Relaxed structures: MgTe

In MgTe, one Mg atom in 16 was replaced by Na, Ga or Bi. All runs used one cell of 32 atoms, in which the atoms and the lattice relaxed.

MgTe (F-43m), relaxed in PBEsol+D3(BJ) (VASP):
{"group": "F-43m", "cell": {"a": 6.36}, "sites": [["Mg", "4a", 0, 0, 0], ["Te", "4c", 0.25, 0.25, 0.25]]}

MgTe (F-43m), relaxed in SCAN+rVV10 (VASP):
{"group": "F-43m", "cell": {"a": 6.437}, "sites": [["Mg", "4a", 0, 0, 0], ["Te", "4c", 0.25, 0.25, 0.25]]}

Na substituting for Mg in MgTe (F-43m), 1 in 16, spin-polarized, relaxed in r2SCAN (our DFT code):
{"group": "I-43m", "cell": {"a": 12.987}, "sites": [["Mg", "6b", 0, 0, 0.5], ["Mg", "24g", 0.0007, 0.2516, 0.7484], ["Na", "2a", 0, 0, 0], ["Te", "8c", 0.1334, 0.1334, 0.8666], ["Te", "24g", 0.1237, 0.1237, 0.3742]]}

Na substituting for Mg in MgTe (F-43m), 1 in 16, spin-polarized, relaxed in PBEsol (our DFT code):
{"group": "I-43m", "cell": {"a": 12.931}, "sites": [["Mg", "6b", 0, 0, 0.5], ["Mg", "24g", 0.0009, 0.2517, 0.7483], ["Na", "2a", 0, 0, 0], ["Te", "8c", 0.1332, 0.1332, 0.8668], ["Te", "24g", 0.1236, 0.1236, 0.374]]}

Na substituting for Mg in MgTe (F-43m), 1 in 16, spin-polarized, relaxed in SCAN+rVV10 (VASP):
{"group": "I-43m", "cell": {"a": 12.926}, "sites": [["Mg", "6b", 0, 0, 0.5], ["Mg", "24g", 0.0004, 0.2514, 0.7486], ["Na", "2a", 0, 0, 0], ["Te", "8c", 0.133, 0.133, 0.867], ["Te", "24g", 0.1239, 0.1239, 0.3744]]}

Ga substituting for Mg in MgTe (F-43m), 1 in 16, spin-polarized, relaxed in r2SCAN (our DFT code):
{"group": "I-43m", "cell": {"a": 12.943}, "sites": [["Ga", "2a", 0, 0, 0], ["Mg", "6b", 0, 0, 0.5], ["Mg", "24g", 0.0003, 0.2504, 0.2504], ["Te", "8c", 0.1263, 0.1263, 0.8737], ["Te", "24g", 0.1248, 0.1248, 0.375]]}

Ga substituting for Mg in MgTe (F-43m), 1 in 16, spin-polarized, relaxed in PBEsol (our DFT code):
{"group": "I-43m", "cell": {"a": 12.887}, "sites": [["Ga", "2a", 0, 0, 0], ["Mg", "6b", 0, 0, 0.5], ["Mg", "24g", 0.0003, 0.2503, 0.2503], ["Te", "8c", 0.1252, 0.1252, 0.8748], ["Te", "24g", 0.1249, 0.1249, 0.3749]]}

Ga substituting for Mg in MgTe (F-43m), 1 in 16, spin-polarized, relaxed in SCAN+rVV10 (VASP):
{"group": "I-43m", "cell": {"a": 12.88}, "sites": [["Ga", "2a", 0, 0, 0], ["Mg", "6b", 0, 0, 0.5], ["Mg", "24g", 0.0004, 0.2502, 0.2502], ["Te", "8c", 0.1257, 0.1257, 0.8743], ["Te", "24g", 0.1249, 0.1249, 0.375]]}

Bi substituting for Mg in MgTe (F-43m), 1 in 16, spin-polarized, relaxed in r2SCAN (our DFT code):
{"group": "I-43m", "cell": {"a": 13.024}, "sites": [["Bi", "2a", 0, 0, 0], ["Mg", "6b", 0, 0, 0.5], ["Mg", "24g", 0.0011, 0.2537, 0.2537], ["Te", "8c", 0.1381, 0.1381, 0.8619], ["Te", "24g", 0.1233, 0.1233, 0.3743]]}

Bi substituting for Mg in MgTe (F-43m), 1 in 16, spin-polarized, relaxed in PBEsol (our DFT code) (doubtful):
{"group": "I-43m", "cell": {"a": 12.95}, "sites": [["Bi", "2a", 0, 0, 0], ["Mg", "6b", 0, 0, 0.5], ["Mg", "24g", 0.0016, 0.2537, 0.2537], ["Te", "8c", 0.1367, 0.1367, 0.8633], ["Te", "24g", 0.1235, 0.1235, 0.3745]]}

Bi substituting for Mg in MgTe (F-43m), 1 in 16, spin-polarized, relaxed in PBEsol+D3(BJ) (VASP) (doubtful):
{"group": "I-43m", "cell": {"a": 12.79}, "sites": [["Bi", "2a", 0, 0, 0], ["Mg", "6b", 0, 0, 0.5], ["Mg", "24g", 0.0019, 0.2538, 0.2538], ["Te", "8c", 0.1371, 0.1371, 0.8629], ["Te", "24g", 0.1234, 0.1234, 0.3745]]}

Bi substituting for Mg in MgTe (F-43m), 1 in 16, spin-polarized, relaxed in SCAN+rVV10 (VASP):
{"group": "I-43m", "cell": {"a": 12.957}, "sites": [["Bi", "2a", 0, 0, 0], ["Mg", "6b", 0, 0, 0.5], ["Mg", "24g", 0.0015, 0.2535, 0.2535], ["Te", "8c", 0.1376, 0.1376, 0.8624], ["Te", "24g", 0.1235, 0.1235, 0.3745]]}
